Relaxed structures: Cu3Zn

One point defect at a time was put into Cu3Zn: Cu vacancy (site 1 of 3); Zn vacancy. The perfect cell has 32 atoms. Its lattice was held, and the atoms relaxed.

A neutral Cu vacancy (site 1 of 3) in Cu3Zn (C2/m), 32-atom cell, relaxed in r2SCAN:
{"group": "P-1", "cell": {"a": 7.237, "b": 7.237, "c": 7.715, "alpha": 103.56, "beta": 103.56, "gamma": 90.0}, "sites": [["Cu", "1a", 0, 0, 0], ["Cu", "1c", 0, 0.5, 0], ["Cu", "1e", 0.5, 0.5, 0], ["Cu", "2i", 0.1258, 0.6252, 0.5005], ["Cu", "2i", 0.1268, 0.1261, 0.5042], ["Cu", "2i", 0.1889, 0.9387, 0.7539], ["Cu", "2i", 0.1893, 0.4384, 0.7537], ["Cu", "2i", 0.2507, 0.752, 0.9988], ["Cu", "2i", 0.2508, 0.2476, 0.9994], ["Cu", "2i", 0.3116, 0.0609, 0.2455], ["Cu", "2i", 0.3124, 0.5619, 0.2459], ["Cu", "2i", 0.3755, 0.3748, 0.4989], ["Cu", "2i", 0.3764, 0.8755, 0.5017], ["Zn", "2i", 0.0637, 0.3124, 0.2519], ["Zn", "2i", 0.0644, 0.8138, 0.2516], ["Zn", "2i", 0.4387, 0.6927, 0.7526], ["Zn", "2i", 0.4396, 0.1836, 0.753]]}

A neutral Cu vacancy (site 1 of 3) in Cu3Zn (C2/m), 32-atom cell, relaxed in PBEsol:
{"group": "P-1", "cell": {"a": 7.211, "b": 7.211, "c": 7.685, "alpha": 103.57, "beta": 103.57, "gamma": 90.0}, "sites": [["Cu", "1a", 0, 0, 0], ["Cu", "1c", 0, 0.5, 0], ["Cu", "1e", 0.5, 0.5, 0], ["Cu", "2i", 0.1259, 0.6252, 0.5006], ["Cu", "2i", 0.1269, 0.1261, 0.504], ["Cu", "2i", 0.1889, 0.9388, 0.754], ["Cu", "2i", 0.1894, 0.4384, 0.7537], ["Cu", "2i", 0.2506, 0.752, 0.9988], ["Cu", "2i", 0.2508, 0.2476, 0.9995], ["Cu", "2i", 0.3115, 0.0609, 0.2454], ["Cu", "2i", 0.3125, 0.5619, 0.2459], ["Cu", "2i", 0.3756, 0.3748, 0.4992], ["Cu", "2i", 0.3764, 0.8754, 0.5015], ["Zn", "2i", 0.0637, 0.3125, 0.252], ["Zn", "2i", 0.0643, 0.8137, 0.2517], ["Zn", "2i", 0.4388, 0.6931, 0.7529], ["Zn", "2i", 0.4395, 0.1834, 0.7534]]}

A neutral Zn vacancy in Cu3Zn (C2/m), 32-atom cell, relaxed in r2SCAN:
31
Lattice="0 -7.2373 0 7.2373 0 0 1.8093 1.8093 7.2781" pbc="T T T"
Zn 1.803 -5.434 1.839
Zn 5.433 -5.434 1.846
Cu 3.621 -3.616 1.802
Cu 7.237 -3.617 1.79
Zn 1.803 -1.805 1.846
Zn 5.434 -1.803 1.83
Cu 3.62 0 1.79
Cu 7.236 -0.001 1.799
Cu 3.619 -5.435 3.647
Cu 1.803 -3.618 3.647
Cu 5.437 -3.615 3.649
Cu 3.622 -1.8 3.649
Cu 7.235 -5.459 3.664
Cu 7.233 -1.777 3.666
Cu 1.778 -0.002 3.664
Cu 5.461 -0.004 3.666
Zn 3.621 -3.617 5.438
Zn 7.236 -3.618 5.439
Zn 3.62 -0.001 5.439
Cu 1.773 -5.465 5.472
Cu 5.464 -5.465 5.476
Cu 1.772 -1.774 5.476
Cu 5.465 -1.772 5.483
Cu 5.431 -3.619 7.271
Cu 9.041 -3.621 7.262
Cu 3.618 -1.806 7.271
Cu 7.239 -1.79 7.265
Cu 5.448 0.001 7.265
Cu 9.026 0.002 7.256
Cu 3.616 1.804 7.262
Cu 7.24 1.789 7.256

A neutral Zn vacancy in Cu3Zn (C2/m), 32-atom cell, relaxed in PBEsol:
31
Lattice="0 -7.2109 0 7.2109 0 0 1.8027 1.8027 7.2493" pbc="T T T"
Zn 1.797 -5.414 1.832
Zn 5.413 -5.414 1.837
Cu 3.608 -3.603 1.795
Cu 7.211 -3.604 1.784
Zn 1.797 -1.798 1.837
Zn 5.414 -1.797 1.824
Cu 3.607 0 1.784
Cu 7.209 -0.001 1.791
Cu 3.606 -5.415 3.633
Cu 1.796 -3.605 3.633
Cu 5.417 -3.602 3.634
Cu 3.608 -1.794 3.634
Cu 7.209 -5.44 3.65
Cu 7.207 -1.77 3.652
Cu 1.771 -0.002 3.65
Cu 5.441 -0.004 3.652
Zn 3.607 -3.604 5.417
Zn 7.21 -3.605 5.418
Zn 3.606 -0.001 5.418
Cu 1.766 -5.445 5.45
Cu 5.444 -5.446 5.454
Cu 1.765 -1.767 5.454
Cu 5.445 -1.766 5.46
Cu 5.411 -3.606 7.242
Cu 9.008 -3.607 7.234
Cu 3.605 -1.8 7.242
Cu 7.212 -1.782 7.235
Cu 5.429 0.001 7.235
Cu 8.992 0.002 7.227
Cu 3.604 1.797 7.234
Cu 7.213 1.781 7.227
